Relaxed structures: Sc2S3

In Sc2S3, one S atom in 24 (site 2 of 2) was replaced by Se, Br or Sb. All runs used one cell of 40 atoms, in which the atoms and the lattice relaxed.

Se substituting for S (site 2 of 2) in Sc2S3 (Fddd), 1 in 24, relaxed in r2SCAN:
40
Lattice="-7.4382 0.0014 0.0138 -0.0019 10.4233 -0.0091 0.0214 -5.202 -11.0741" pbc="T T T"
S -5.654 0.007 -11.051
S -1.794 0.005 -11.054
S -1.919 5.217 -11.077
Sc -5.567 -2.596 -11.007
Sc -1.85 2.616 -11.013
S -3.635 -2.65 -9.29
S -0.051 -2.547 -9.292
S -7.354 2.565 -9.283
S -3.776 2.663 -9.292
Sc 0.009 0.009 -9.218
Sc -3.71 5.219 -9.235
Sc -1.841 -2.591 -7.393
Sc -5.563 2.609 -7.384
S -1.885 5.271 -7.359
S -1.782 -0.037 -7.318
S -5.642 0.056 -7.307
S -5.485 5.164 -7.328
S -3.621 -2.604 -5.551
Sc -3.71 -0.003 -5.593
Sc -7.419 5.233 -5.609
S -0.066 -2.59 -5.538
Sc 0.004 0.011 -5.481
S -7.342 2.624 -5.526
S -3.781 2.6 -5.535
Sc -3.657 5.199 -5.532
S -5.501 0.046 -3.751
S -1.923 -0.049 -3.752
S -1.766 5.265 -3.781
Sc -5.566 2.594 -3.674
Se -5.56 5.265 -3.679
Sc -1.857 7.82 -3.695
Sc -3.719 -0.006 -1.846
S -3.79 2.548 -1.769
S -7.378 2.654 -1.77
Sc -0.052 5.205 -1.82
S -0.09 7.765 -1.774
S -3.654 7.867 -1.782
Sc -1.865 2.594 -0.052
Sc -5.589 7.813 -0.054
S -5.509 -0.003 0.001

Se substituting for S (site 2 of 2) in Sc2S3 (Fddd), 1 in 24, relaxed in PBEsol:
40
Lattice="-7.3412 0.0012 0.0139 -0.0017 10.2798 -0.0095 0.0216 -5.1298 -10.9329" pbc="T T T"
Sc -5.494 -2.56 -10.874
S -5.561 0.007 -10.91
S -1.791 0.005 -10.911
Sc -1.827 2.579 -10.881
S -1.873 5.145 -10.937
S -3.603 -2.595 -9.156
S -0.034 -2.53 -9.158
S -3.712 2.608 -9.157
Sc 0.008 0.009 -9.099
S -7.273 2.549 -9.15
Sc -3.66 5.147 -9.118
Sc -1.816 -2.556 -7.3
Sc -5.49 2.574 -7.291
S -5.429 5.111 -7.251
S -1.841 5.181 -7.285
S -5.554 0.036 -7.229
S -1.775 -0.018 -7.24
S -3.593 -2.57 -5.481
S -0.046 -2.554 -5.465
Sc -3.662 -0.004 -5.513
S -7.265 2.588 -5.455
S -3.714 2.564 -5.464
Sc -3.608 5.127 -5.473
Sc -7.321 5.16 -5.529
Sc 0.003 0.012 -5.419
S -5.445 0.028 -3.686
S -1.883 -0.03 -3.687
S -1.757 5.173 -3.719
Sc -5.494 2.56 -3.626
Se -5.465 5.219 -3.611
Sc -1.833 7.712 -3.647
Sc -3.671 -0.005 -1.824
S -3.726 2.533 -1.762
S -7.297 2.599 -1.765
Sc -0.054 5.133 -1.797
S -3.622 7.74 -1.777
S -0.074 7.677 -1.768
S -5.456 -0.004 0.001
Sc -1.84 2.558 -0.044
Sc -5.516 7.705 -0.046

Se substituting for S (site 2 of 2) in Sc2S3 (Fddd), 1 in 24, relaxed in r2SCAN+D3(BJ):
40
Lattice="-7.38 0.001 0.0136 -0.0014 10.3508 -0.0088 0.0209 -5.1661 -11.0112" pbc="T T T"
Sc -5.523 -2.579 -10.95
S -5.597 0.006 -10.987
S -1.794 0.005 -10.991
Sc -1.836 2.597 -10.956
S -1.889 5.181 -11.015
S -3.62 -2.619 -9.226
S -0.037 -2.542 -9.229
Sc 0.008 0.009 -9.164
S -7.309 2.56 -9.22
S -3.734 2.632 -9.228
Sc -3.68 5.182 -9.181
Sc -1.827 -2.574 -7.353
S -5.586 0.042 -7.276
S -1.782 -0.024 -7.287
Sc -5.52 2.59 -7.344
S -5.455 5.14 -7.297
S -1.857 5.221 -7.328
Sc -3.681 -0.004 -5.555
Sc -7.36 5.195 -5.571
S -3.606 -2.587 -5.52
S -0.053 -2.572 -5.506
Sc 0.003 0.011 -5.455
S -7.298 2.604 -5.494
S -3.739 2.582 -5.503
Sc -3.628 5.162 -5.507
S -5.472 0.032 -3.718
S -1.895 -0.036 -3.719
Sc -5.523 2.575 -3.651
S -1.765 5.215 -3.749
Sc -1.842 7.766 -3.672
Se -5.502 5.241 -3.648
Sc -3.689 -0.005 -1.837
S -3.747 2.544 -1.77
S -7.333 2.622 -1.772
Sc -0.052 5.168 -1.811
S -0.076 7.724 -1.774
S -3.637 7.801 -1.782
S -5.479 -0.003 0.001
Sc -1.85 2.576 -0.046
Sc -5.544 7.758 -0.048

Br substituting for S (site 2 of 2) in Sc2S3 (Fddd), 1 in 24, relaxed in r2SCAN:
40
Lattice="-7.4441 0.0002 0.0218 -0.0003 10.3885 -0.0186 0.0327 -5.1745 -11.0622" pbc="T T T"
Sc -5.571 -2.574 -11
S -5.676 0.019 -11.05
S -1.822 0.017 -11.008
Sc -1.848 2.633 -10.994
S -3.642 -2.62 -9.276
S -0.036 -2.536 -9.28
S -7.352 2.582 -9.257
S -3.763 2.659 -9.275
Sc -3.725 5.215 -9.256
Sc 0.023 0.028 -9.182
Sc -1.828 -2.558 -7.411
Sc -5.55 2.608 -7.371
S -1.84 5.237 -7.406
S -1.79 -0.01 -7.311
S -5.632 0.053 -7.294
S -5.465 5.175 -7.303
Sc -0.001 5.237 -5.702
Sc -3.699 -0.01 -5.586
Sc -3.557 5.181 -5.608
S -3.607 7.772 -5.569
S -0.051 -2.585 -5.537
Sc 0.003 0.016 -5.484
S -7.313 2.648 -5.494
S -3.785 2.606 -5.496
S -1.736 5.23 -3.805
S -5.512 0.013 -3.738
S -1.911 -0.042 -3.744
Sc -1.848 7.796 -3.697
Sc -5.562 2.5 -3.642
Br -5.515 5.298 -3.639
Sc -3.711 -0.015 -1.847
S -3.794 2.554 -1.778
S -7.397 2.659 -1.781
S -0.086 7.733 -1.78
S -3.661 7.826 -1.789
Sc -0.151 5.194 -1.733
S -5.52 -0.002 -0.007
Sc -1.878 2.571 -0.038
Sc -5.596 7.79 -0.043
S -1.943 10.387 -0.012

Br substituting for S (site 2 of 2) in Sc2S3 (Fddd), 1 in 24, relaxed in PBEsol:
40
Lattice="-7.3423 0 0.0211 0 10.2469 -0.0177 0.0314 -5.1047 -10.9132" pbc="T T T"
Sc -5.496 -2.542 -10.859
S -5.573 0.017 -10.902
S -1.822 0.016 -10.858
Sc -1.822 2.595 -10.852
S -3.607 -2.566 -9.135
S -0.021 -2.521 -9.138
Sc 0.022 0.027 -9.061
S -7.266 2.565 -9.116
S -3.696 2.603 -9.133
Sc -3.67 5.143 -9.135
Sc -1.804 -2.524 -7.311
Sc -5.474 2.572 -7.273
S -1.799 5.15 -7.326
S -5.542 0.033 -7.211
S -1.78 0.007 -7.228
S -5.403 5.122 -7.224
Sc 0.002 5.164 -5.612
S -0.028 -2.549 -5.461
Sc -3.651 -0.011 -5.5
Sc -3.512 5.111 -5.541
S -3.584 7.665 -5.494
Sc 0.002 0.016 -5.415
S -7.24 2.609 -5.421
S -3.711 2.568 -5.422
S -5.451 -0.006 -3.671
S -1.871 -0.024 -3.676
S -1.728 5.139 -3.738
Sc -5.489 2.472 -3.592
Br -5.428 5.242 -3.576
Sc -1.824 7.688 -3.646
Sc -3.66 -0.014 -1.82
S -3.728 2.537 -1.77
S -7.312 2.603 -1.773
S -0.069 7.646 -1.772
S -3.624 7.701 -1.781
Sc -0.145 5.124 -1.711
S -5.469 -0.003 -0.007
S -1.888 -0.001 0.005
Sc -1.852 2.54 -0.03
Sc -5.518 7.684 -0.035

Br substituting for S (site 2 of 2) in Sc2S3 (Fddd), 1 in 24, relaxed in r2SCAN+D3(BJ):
40
Lattice="-7.3821 -0.0001 0.0209 0.0001 10.3181 -0.017 0.031 -5.141 -10.9954" pbc="T T T"
S -5.612 0.017 -10.985
Sc -5.525 -2.56 -10.938
S -1.823 0.015 -10.943
Sc -1.832 2.614 -10.931
S -3.624 -2.592 -9.208
S -0.025 -2.532 -9.212
S -7.302 2.574 -9.191
S -3.72 2.628 -9.208
Sc -3.692 5.179 -9.198
Sc 0.022 0.025 -9.128
Sc -1.815 -2.542 -7.366
S -1.816 5.19 -7.371
S -5.575 0.039 -7.261
S -1.785 0 -7.277
Sc -5.504 2.588 -7.328
S -5.433 5.149 -7.272
Sc -0.001 5.198 -5.658
Sc -3.533 5.145 -5.578
S -0.036 -2.569 -5.502
Sc -3.67 -0.011 -5.546
Sc 0.003 0.014 -5.455
S -7.271 2.626 -5.461
S -3.739 2.586 -5.463
S -3.595 7.719 -5.533
S -1.736 5.183 -3.769
S -5.477 0.001 -3.704
S -1.884 -0.03 -3.71
Sc -1.834 7.742 -3.673
Sc -5.519 2.485 -3.619
Br -5.461 5.272 -3.607
Sc -3.679 -0.013 -1.835
S -3.751 2.549 -1.778
S -7.347 2.628 -1.781
S -0.073 7.692 -1.78
S -3.639 7.763 -1.787
Sc -0.147 5.159 -1.727
S -5.49 -0.002 -0.008
S -1.907 -0.001 0.006
Sc -1.862 2.556 -0.032
Sc -5.548 7.737 -0.038

Sb substituting for S (site 2 of 2) in Sc2S3 (Fddd), 1 in 24, spin-polarized, relaxed in r2SCAN:
40
Lattice="-7.4672 -0.0226 0.0454 0.0318 10.4159 0.0151 0.0517 -5.2241 -11.1304" pbc="T T T"
S -1.909 -5.216 -11.11
Sc -5.576 -2.63 -11.034
S -5.666 -0.042 -11.031
S -1.802 -0.016 -11.04
Sc -1.812 2.596 -11.026
S -3.626 -2.682 -9.323
S -0.024 -2.57 -9.339
S -7.328 2.525 -9.29
S -3.751 2.625 -9.309
Sc -3.683 5.183 -9.261
Sc 0.032 -0.015 -9.24
Sc -1.812 -2.62 -7.436
Sc -5.534 2.556 -7.4
S -1.791 5.234 -7.431
S -1.754 -0.068 -7.333
S -5.641 0.002 -7.302
S -5.446 5.111 -7.337
S -3.584 -2.636 -5.608
Sc -3.695 -0.051 -5.605
Sc -7.406 5.14 -5.637
Sc -3.552 5.115 -5.611
Sc 0.031 -0.029 -5.506
S -3.783 2.543 -5.529
S -7.336 2.567 -5.539
S -0.005 7.777 -5.521
S -1.91 -0.078 -3.764
S -1.703 5.223 -3.805
S -5.502 0.002 -3.749
Sc -5.607 2.531 -3.675
Sc -1.831 7.785 -3.689
Sb -5.361 5.488 -3.477
Sc -3.716 0 -1.844
S -3.828 2.573 -1.763
Sc -0.119 5.194 -1.763
S -7.421 2.624 -1.735
S -0.105 7.772 -1.738
S -3.626 7.886 -1.738
S -5.524 -0.014 -0.001
Sc -1.883 2.593 -0.035
Sc -5.598 7.789 -0.014

Sb substituting for S (site 2 of 2) in Sc2S3 (Fddd), 1 in 24, spin-polarized, relaxed in PBEsol (doubtful):
40
Lattice="-7.3327 -0.0087 0.0423 0.0121 10.2762 -0.0128 0.0564 -5.1245 -10.9964" pbc="T T T"
Sc -5.472 -2.561 -10.912
S -5.539 -0.005 -10.901
S -1.802 0.003 -10.918
Sc -1.795 2.571 -10.93
S -3.573 -2.604 -9.202
S -0.006 -2.529 -9.214
S -7.227 2.545 -9.182
S -3.677 2.601 -9.206
Sc -3.621 5.139 -9.191
Sc 0.018 0.008 -9.142
S -1.752 5.177 -7.381
Sc -1.787 -2.549 -7.348
S -1.751 -0.012 -7.267
Sc -5.442 2.549 -7.322
S -5.369 5.093 -7.297
S -5.533 0.019 -7.236
Sc -7.267 5.145 -5.618
Sc -3.501 5.079 -5.584
S -3.544 -2.578 -5.535
Sc -3.639 -0.028 -5.53
Sc 0.018 0.011 -5.458
S -3.69 2.538 -5.482
S -7.22 2.59 -5.476
S -0.006 7.716 -5.496
S -1.696 5.16 -3.755
S -5.426 0.014 -3.691
S -1.865 -0.039 -3.7
Sc -1.803 7.705 -3.671
Sc -5.488 2.526 -3.628
Sb -5.262 5.446 -3.44
Sc -3.662 -0.004 -1.83
S -3.735 2.545 -1.751
S -3.61 7.736 -1.782
S -0.1 7.682 -1.755
S -7.302 2.583 -1.743
Sc -0.12 5.118 -1.748
S -5.454 -0.015 0
Sc -1.849 2.543 -0.037
Sc -5.519 7.685 -0.019
S -1.885 10.265 -0.001

Sb substituting for S (site 2 of 2) in Sc2S3 (Fddd), 1 in 24, spin-polarized, relaxed in r2SCAN+D3(BJ):
40
Lattice="-7.4087 -0.0233 0.0448 0.0329 10.3448 0.016 0.0502 -5.1895 -11.0657" pbc="T T T"
S -1.878 -5.182 -11.047
Sc -5.532 -2.614 -10.973
S -5.607 -0.043 -10.966
S -1.805 -0.018 -10.976
Sc -1.797 2.577 -10.964
S -3.608 -2.654 -9.259
S -0.014 -2.565 -9.275
Sc 0.03 -0.016 -9.185
S -7.281 2.517 -9.225
S -3.711 2.594 -9.244
Sc -3.652 5.146 -9.206
Sc -1.798 -2.603 -7.394
Sc -5.491 2.537 -7.357
S -1.765 5.186 -7.398
S -1.752 -0.057 -7.3
S -5.587 -0.011 -7.27
S -5.413 5.087 -7.306
S -3.572 -2.621 -5.575
Sc -3.667 -0.052 -5.568
Sc -7.344 5.106 -5.598
Sc -3.524 5.079 -5.586
Sc 0.029 -0.028 -5.476
S -7.295 2.547 -5.507
S -3.739 2.524 -5.494
S 0.011 7.724 -5.487
S -1.699 5.175 -3.775
S -1.885 -0.067 -3.732
S -5.47 -0.01 -3.716
Sc -5.566 2.514 -3.652
Sc -1.816 7.731 -3.665
Sb -5.31 5.458 -3.449
Sc -3.686 0.001 -1.836
S -3.788 2.568 -1.763
Sc -0.119 5.157 -1.753
S -7.373 2.593 -1.735
S -0.092 7.729 -1.737
S -3.605 7.821 -1.736
S -5.495 -0.015 -0.001
Sc -1.868 2.575 -0.031
Sc -5.552 7.737 -0.009
